Relaxed structures: Co2AgCu3

The amount of Ni in Co2AgCu3 was varied, by putting it in place of one Cu atom (next to 3 Ag and 9 Cu) in cells of 24 and 12 atoms. In each cell the atoms and the lattice relaxed.

Co2AgCu3 (P3m1), spin-polarized, relaxed in PBEsol:
{"group": "P3m1", "cell": {"a": 2.577, "c": 12.557}, "sites": [["Ag", "1b", "1/3", "2/3", 0.7487], ["Co", "1b", "1/3", "2/3", 0.404], ["Co", "1c", "2/3", "1/3", 0.256], ["Cu", "1b", "1/3", "2/3", 0.0938], ["Cu", "1c", "2/3", "1/3", 0.5654], ["Cu", "1c", "2/3", "1/3", 0.9321]]}

Co2AgCu3 (P3m1), spin-polarized, relaxed in r2SCAN+rVV10:
{"group": "P3m1", "cell": {"a": 2.582, "c": 12.618}, "sites": [["Ag", "1b", "1/3", "2/3", 0.749], ["Co", "1b", "1/3", "2/3", 0.4043], ["Co", "1c", "2/3", "1/3", 0.2556], ["Cu", "1b", "1/3", "2/3", 0.0929], ["Cu", "1c", "2/3", "1/3", 0.566], ["Cu", "1c", "2/3", "1/3", 0.9323]]}

Ni substituting for Cu (next to 3 Ag and 9 Cu) in Co2AgCu3 (P3m1), 8.33% Ni, spin-polarized, relaxed in r2SCAN:
{"group": "P3m1", "cell": {"a": 5.185, "c": 12.64}, "sites": [["Ag", "1b", "1/3", "2/3", 0.7481], ["Ag", "3d", 0.333, 0.1665, 0.7506], ["Co", "1a", 0, 0, 0.2553], ["Co", "1b", "1/3", "2/3", 0.4036], ["Co", "3d", 0.3328, 0.1664, 0.4038], ["Co", "3d", 0.5004, 0.0009, 0.2551], ["Cu", "1a", 0, 0, 0.5662], ["Cu", "1b", "1/3", "2/3", 0.0928], ["Cu", "3d", 0.0004, 0.5002, 0.9327], ["Cu", "3d", 0.3313, 0.1657, 0.0922], ["Cu", "3d", 0.5003, 0.0006, 0.5657], ["Ni", "1a", 0, 0, 0.9338]]}

Ni substituting for Cu (next to 3 Ag and 9 Cu) in Co2AgCu3 (P3m1), 8.33% Ni, spin-polarized, relaxed in PBEsol:
{"group": "P3m1", "cell": {"a": 5.144, "c": 12.557}, "sites": [["Ag", "1b", "1/3", "2/3", 0.7481], ["Ag", "3d", 0.333, 0.1665, 0.7501], ["Co", "1a", 0, 0, 0.2555], ["Co", "1b", "1/3", "2/3", 0.4039], ["Co", "3d", 0.3324, 0.1662, 0.4039], ["Co", "3d", 0.5005, 0.0009, 0.2555], ["Cu", "1a", 0, 0, 0.5658], ["Cu", "1b", "1/3", "2/3", 0.0937], ["Cu", "3d", 0.0004, 0.5002, 0.9321], ["Cu", "3d", 0.3318, 0.1659, 0.093], ["Cu", "3d", 0.5003, 0.0005, 0.5654], ["Ni", "1a", 0, 0, 0.933]]}

Ni substituting for Cu (next to 3 Ag and 9 Cu) in Co2AgCu3 (P3m1), 16.7% Ni, spin-polarized, relaxed in r2SCAN:
12
Lattice="2.5868 0 0 -1.2934 2.2402 0 0 0 25.2892" pbc="T T T"
Cu 0 1.494 1.183
Co 1.293 0.747 3.241
Co 0 1.494 5.124
Cu 1.293 0.747 7.179
Ag 0 1.494 9.51
Ni 1.293 0.747 11.795
Cu 0 1.494 13.783
Co 1.293 0.747 15.845
Co 0 1.494 17.729
Cu 1.293 0.747 19.782
Ag 0 1.494 22.116
Cu 1.293 0.747 24.448

Ni substituting for Cu (next to 3 Ag and 9 Cu) in Co2AgCu3 (P3m1), 16.7% Ni, spin-polarized, relaxed in PBEsol:
12
Lattice="2.5701 0 0 -1.285 2.2258 0 0 0 25.0369" pbc="T T T"
Cu 0 1.484 1.184
Co 1.285 0.742 3.218
Co 0 1.484 5.08
Cu 1.285 0.742 7.109
Ag 0 1.484 9.414
Ni 1.285 0.742 11.671
Cu 0 1.484 13.651
Co 1.285 0.742 15.687
Co 0 1.484 17.549
Cu 1.285 0.742 19.576
Ag 0 1.484 21.889
Cu 1.285 0.742 24.194

Ni substituting for Cu (next to 3 Ag and 9 Cu) in Co2AgCu3 (P3m1), 16.7% Ni, spin-polarized, relaxed in r2SCAN+rVV10:
12
Lattice="2.5762 0 0 -1.2881 2.2311 0 0 0 25.1625" pbc="T T T"
Cu 0 1.487 1.173
Co 1.288 0.744 3.222
Co 0 1.487 5.102
Cu 1.288 0.744 7.148
Ag 0 1.487 9.461
Ni 1.288 0.744 11.731
Cu 0 1.487 13.712
Co 1.288 0.744 15.764
Co 0 1.487 17.646
Cu 1.288 0.744 19.69
Ag 0 1.487 22.006
Cu 1.288 0.744 24.32
